CuTa2P3F3 (Cm)

This crystal was built from PdTa2P3F3 (Cm; itself made from Ta2PdS6 by substitution) by replacing Pd by Cu.

Method
The DFT code relaxed the cell in PBE+D3(BJ), with the DFT code's soft PAW datasets, plane waves to 420 eV, Gaussian smearing of 0.1 eV. A copy was also relaxed with r2SCAN+rVV10.

Computing times, on virtual CPUs of a shared Intel Xeon (Granite Rapids) server
Method | k-points | One run
PBE+D3(BJ) | 13×13×4 | 3.5 min on 2 CPUs
r2SCAN+rVV10 | 13×13×4 | 3.7 min on 2 CPUs
One run is the wall time to compute the 9-atom cell from scratch, at fixed geometry with those k-points, plus any analysis of its bands, orbitals and charges, which differs between methods.

An atom moved by 0.9 Å as the cell relaxed, so its bonds may not be those that it was built with. A machine-learned potential finds that this structure, once disturbed, distorts and gains at least 57 meV per atom. The density of states is a broadened average over interpolated bands, and can be 20% or more from the value at the Fermi level itself. The formation energy's elemental references include orthorhombic P.

Structure
The crystal is monoclinic (Cm). Its primitive cell in extended XYZ format, in Å:
9
Lattice="6.64 -1.3678 0.5746 6.64 1.3678 0.5746 -4.1153 0 7.7084" pbc="T T T"
F 11.936 0 3.295
F 6.756 0 5.884
F 7.457 0 8.122
P 1.657 0 3.402
P 10.279 0 6.263
P 2.54 0 1.456
Cu -3.221 0 7.366
Ta 6.855 0 2.425
Ta 1.565 0 6.074

Properties
Property | Method and value
Formation energy (eV/atom) | PBE+D3(BJ) gives −1.032, r2SCAN+rVV10 gives −1.193
Volume per atom (Å³) | PBE+D3(BJ) gives 16.28, r2SCAN+rVV10 gives 16.34
Density of states at E_F (states/eV per atom) | PBE+D3(BJ) gives 0.34, r2SCAN+rVV10 gives 0.33

It has no band gap in PBE+D3(BJ). With 17×17×5 k-points in place of 13×13×4, PBE+D3(BJ) gives a density of states at E_F of 0.31 states/eV per atom.